Relaxed structures: MgSc2Pd3

Hydrostatic pressure was applied to MgSc2Pd3. The atoms and the lattice relaxed at each pressure.

MgSc2Pd3 (P4/mmm), relaxed in AM05 (VASP):
{"group": "P4/mmm", "cell": {"a": 3.256, "c": 9.568}, "sites": [["Mg", "1a", 0, 0, 0], ["Pd", "1d", 0.5, 0.5, 0.5], ["Pd", "2h", 0.5, 0.5, 0.1643], ["Sc", "2g", 0, 0, 0.3285]]}

MgSc2Pd3 (P4/mmm), relaxed in MS-PBEl (VASP):
{"group": "P4/mmm", "cell": {"a": 3.287, "c": 9.666}, "sites": [["Mg", "1a", 0, 0, 0], ["Pd", "1d", 0.5, 0.5, 0.5], ["Pd", "2h", 0.5, 0.5, 0.1624], ["Sc", "2g", 0, 0, 0.3282]]}

MgSc2Pd3 (P4/mmm), relaxed in r2SCAN+SOC (our DFT code):
{"group": "P4/mmm", "cell": {"a": 3.275, "c": 9.626}, "sites": [["Mg", "1a", 0, 0, 0], ["Pd", "1d", 0.5, 0.5, 0.5], ["Pd", "2h", 0.5, 0.5, 0.1631], ["Sc", "2g", 0, 0, 0.3282]]}

MgSc2Pd3 (P4/mmm), at 2.5 GPa, relaxed in r2SCAN (our DFT code):
{"group": "P4/mmm", "cell": {"a": 3.255, "c": 9.547}, "sites": [["Mg", "1a", 0, 0, 0], ["Pd", "1d", 0.5, 0.5, 0.5], ["Pd", "2h", 0.5, 0.5, 0.1621], ["Sc", "2g", 0, 0, 0.328]]}

MgSc2Pd3 (P4/mmm), at 2.5 GPa, relaxed in PBEsol (our DFT code):
{"group": "P4/mmm", "cell": {"a": 3.235, "c": 9.466}, "sites": [["Mg", "1a", 0, 0, 0], ["Pd", "1d", 0.5, 0.5, 0.5], ["Pd", "2h", 0.5, 0.5, 0.1633], ["Sc", "2g", 0, 0, 0.3282]]}

MgSc2Pd3 (P4/mmm), at 2.5 GPa, relaxed in AM05 (VASP):
{"group": "P4/mmm", "cell": {"a": 3.237, "c": 9.478}, "sites": [["Mg", "1a", 0, 0, 0], ["Pd", "1d", 0.5, 0.5, 0.5], ["Pd", "2h", 0.5, 0.5, 0.1632], ["Sc", "2g", 0, 0, 0.3283]]}

MgSc2Pd3 (P4/mmm), at 2.5 GPa, relaxed in MS-PBEl (VASP):
{"group": "P4/mmm", "cell": {"a": 3.266, "c": 9.582}, "sites": [["Mg", "1a", 0, 0, 0], ["Pd", "1d", 0.5, 0.5, 0.5], ["Pd", "2h", 0.5, 0.5, 0.1616], ["Sc", "2g", 0, 0, 0.3281]]}

MgSc2Pd3 (P4/mmm), at 2.5 GPa, relaxed in r2SCAN+SOC (our DFT code):
{"group": "P4/mmm", "cell": {"a": 3.255, "c": 9.54}, "sites": [["Mg", "1a", 0, 0, 0], ["Pd", "1d", 0.5, 0.5, 0.5], ["Pd", "2h", 0.5, 0.5, 0.1621], ["Sc", "2g", 0, 0, 0.328]]}

MgSc2Pd3 (P4/mmm), at 2.5 GPa, relaxed in HSE06 (our DFT code):
{"group": "P4/mmm", "cell": {"a": 3.282, "c": 9.472}, "sites": [["Mg", "1a", 0, 0, 0], ["Pd", "1d", 0.5, 0.5, 0.5], ["Pd", "2h", 0.5, 0.5, 0.1619], ["Sc", "2g", 0, 0, 0.3288]]}

MgSc2Pd3 (P4/mmm), at 5 GPa, relaxed in r2SCAN (our DFT code):
{"group": "P4/mmm", "cell": {"a": 3.236, "c": 9.469}, "sites": [["Mg", "1a", 0, 0, 0], ["Pd", "1d", 0.5, 0.5, 0.5], ["Pd", "2h", 0.5, 0.5, 0.1613], ["Sc", "2g", 0, 0, 0.3278]]}

MgSc2Pd3 (P4/mmm), at 5 GPa, relaxed in PBEsol (our DFT code):
{"group": "P4/mmm", "cell": {"a": 3.218, "c": 9.385}, "sites": [["Mg", "1a", 0, 0, 0], ["Pd", "1d", 0.5, 0.5, 0.5], ["Pd", "2h", 0.5, 0.5, 0.1625], ["Sc", "2g", 0, 0, 0.3281]]}

MgSc2Pd3 (P4/mmm), at 5 GPa, relaxed in AM05 (VASP):
{"group": "P4/mmm", "cell": {"a": 3.219, "c": 9.395}, "sites": [["Mg", "1a", 0, 0, 0], ["Pd", "1d", 0.5, 0.5, 0.5], ["Pd", "2h", 0.5, 0.5, 0.1624], ["Sc", "2g", 0, 0, 0.3281]]}

MgSc2Pd3 (P4/mmm), at 5 GPa, relaxed in MS-PBEl (VASP):
{"group": "P4/mmm", "cell": {"a": 3.248, "c": 9.499}, "sites": [["Mg", "1a", 0, 0, 0], ["Pd", "1d", 0.5, 0.5, 0.5], ["Pd", "2h", 0.5, 0.5, 0.1608], ["Sc", "2g", 0, 0, 0.3279]]}

MgSc2Pd3 (P4/mmm), at 5 GPa, relaxed in r2SCAN+SOC (our DFT code):
{"group": "P4/mmm", "cell": {"a": 3.237, "c": 9.46}, "sites": [["Mg", "1a", 0, 0, 0], ["Pd", "1d", 0.5, 0.5, 0.5], ["Pd", "2h", 0.5, 0.5, 0.1613], ["Sc", "2g", 0, 0, 0.3278]]}

MgSc2Pd3 (P4/mmm), at 5 GPa, relaxed in HSE06 (our DFT code):
{"group": "P4/mmm", "cell": {"a": 3.262, "c": 9.402}, "sites": [["Mg", "1a", 0, 0, 0], ["Pd", "1d", 0.5, 0.5, 0.5], ["Pd", "2h", 0.5, 0.5, 0.1611], ["Sc", "2g", 0, 0, 0.3286]]}

MgSc2Pd3 (P4/mmm), at 10 GPa, relaxed in r2SCAN (our DFT code):
{"group": "P4/mmm", "cell": {"a": 3.204, "c": 9.328}, "sites": [["Mg", "1a", 0, 0, 0], ["Pd", "1d", 0.5, 0.5, 0.5], ["Pd", "2h", 0.5, 0.5, 0.1603], ["Sc", "2g", 0, 0, 0.3276]]}

MgSc2Pd3 (P4/mmm), at 10 GPa, relaxed in PBEsol (our DFT code):
{"group": "P4/mmm", "cell": {"a": 3.187, "c": 9.247}, "sites": [["Mg", "1a", 0, 0, 0], ["Pd", "1d", 0.5, 0.5, 0.5], ["Pd", "2h", 0.5, 0.5, 0.1614], ["Sc", "2g", 0, 0, 0.3278]]}

MgSc2Pd3 (P4/mmm), at 10 GPa, relaxed in AM05 (VASP):
{"group": "P4/mmm", "cell": {"a": 3.188, "c": 9.258}, "sites": [["Mg", "1a", 0, 0, 0], ["Pd", "1d", 0.5, 0.5, 0.5], ["Pd", "2h", 0.5, 0.5, 0.1613], ["Sc", "2g", 0, 0, 0.3279]]}

MgSc2Pd3 (P4/mmm), at 10 GPa, relaxed in MS-PBEl (VASP):
{"group": "P4/mmm", "cell": {"a": 3.216, "c": 9.351}, "sites": [["Mg", "1a", 0, 0, 0], ["Pd", "1d", 0.5, 0.5, 0.5], ["Pd", "2h", 0.5, 0.5, 0.1598], ["Sc", "2g", 0, 0, 0.3276]]}

MgSc2Pd3 (P4/mmm), at 10 GPa, relaxed in r2SCAN+SOC (our DFT code):
{"group": "P4/mmm", "cell": {"a": 3.205, "c": 9.32}, "sites": [["Mg", "1a", 0, 0, 0], ["Pd", "1d", 0.5, 0.5, 0.5], ["Pd", "2h", 0.5, 0.5, 0.1602], ["Sc", "2g", 0, 0, 0.3276]]}

MgSc2Pd3 (P4/mmm), at 10 GPa, relaxed in HSE06 (our DFT code):
{"group": "P4/mmm", "cell": {"a": 3.231, "c": 9.244}, "sites": [["Mg", "1a", 0, 0, 0], ["Pd", "1d", 0.5, 0.5, 0.5], ["Pd", "2h", 0.5, 0.5, 0.16], ["Sc", "2g", 0, 0, 0.3282]]}
